Relaxed structures: RuNi

The crystal structure of RuNi was changed from P3m1 to CsCl type or CuPt type. The composition was held, and the atoms and the lattice relaxed within each structure's symmetry.

RuNi (P3m1), spin-polarized, relaxed in PBE (VASP):
{"group": "P3m1", "cell": {"a": 2.634, "c": 12.547}, "sites": [["Ni", "1a", 0, 0, 0.5018], ["Ni", "1b", "1/3", "2/3", 0.1709], ["Ni", "1b", "1/3", "2/3", 0.6608], ["Ru", "1a", 0, 0, 0.9996], ["Ru", "1c", "2/3", "1/3", 0.3377], ["Ru", "1c", "2/3", "1/3", 0.8292]]}

RuNi (P3m1), spin-polarized, relaxed in LDA (SIESTA):
{"group": "P3m1", "cell": {"a": 2.587, "c": 12.257}, "sites": [["Ni", "1a", 0, 0, 0.5025], ["Ni", "1b", "1/3", "2/3", 0.1714], ["Ni", "1b", "1/3", "2/3", 0.6597], ["Ru", "1a", 0, 0, 0.0006], ["Ru", "1c", "2/3", "1/3", 0.3384], ["Ru", "1c", "2/3", "1/3", 0.8274]]}

RuNi (Pm-3m), unstable to distortion according to a learned potential, relaxed in PBE (VASP):
{"group": "Pm-3m", "cell": {"a": 2.916}, "sites": [["Ni", "1a", 0, 0, 0], ["Ru", "1b", 0.5, 0.5, 0.5]]}
